Monoclinic In5GaAs2Sb4 from first principles

The starting structure is that of InSb (Fm-3m), with 1/6 of the In replaced by Ga and 1/3 of the Sb replaced by As in one ordered arrangement.

How was it computed?
The geometry is from r2SCAN (VASP, 450 eV cutoff) under symmetry constraints. Single-point runs followed with the hybrid HSE06 (VASP). Values from PBEsol (VASP) follow a separate relaxation.

Computing times, on virtual CPUs of a shared Intel Xeon server
Method | k-points | One run
r2SCAN (VASP) | 4×7×3 | not given
r2SCAN (GPAW) | 4×7×3 | 15 min on 8 CPUs
PBEsol (VASP) | 4×7×3 | not given
OFR2 (VASP) | 4×7×3 | not given
HSE06 (VASP) | 4×8×4 | not given
One run is the wall time to compute the 12-atom cell from scratch, at fixed geometry with those k-points, plus any analysis of its bands, orbitals and charges, which differs between methods. HSE06 (VASP) takes its exact exchange from every second k-point along each axis.

HSE06 tends to make a metal's bands too wide and its moments too large, so a GGA is often nearer to measurement. The density of states is a broadened average over interpolated bands, and can be 20% or more from the value at the Fermi level itself. The k-mesh alone can make changes of about 3% in the density of states, so its trend here is hardly resolved.

Where are the atoms?
The crystal is monoclinic (Pm). Its primitive cell in POSCAR format:
In5GaAs2Sb4
1.0
0 -0.0233 7.1252
4.0837 0 0
0 10.6383 -0.0184
Ga As In Sb
1 2 5 4
Direct
0.4943 0.5 0.0279
0.1735 0.5 0.1602
0.6581 0 0.1557
0.9979 0 0.0177
0.6665 0 0.6635
0.8331 0.5 0.3097
0.1688 0.5 0.6754
0.3333 0 0.3098
0.3522 0 0.8504
0.8277 0.5 0.8389
0.0014 0 0.4959
0.4931 0.5 0.4948

What does the calculation predict?
Formation energy (eV/atom): r2SCAN gives −0.052, PBEsol gives −0.008
Volume per atom (Å³): r2SCAN gives 25.80, PBEsol gives 25.15
Density of states within 0.4 eV of E_F (states/eV per atom): r2SCAN gives 0.45, HSE06 gives 0.40, PBEsol gives 0.46

It has no band gap in r2SCAN. It has none in HSE06 either. With 6×10×4 k-points in place of 4×7×3, r2SCAN gives a density of states within 0.4 eV of E_F of 0.49 states/eV per atom.

What is known of its stability?
At 0 K, the machine-learned potential PET-OMAD-S finds no imaginary vibration in a supercell of 24 atoms.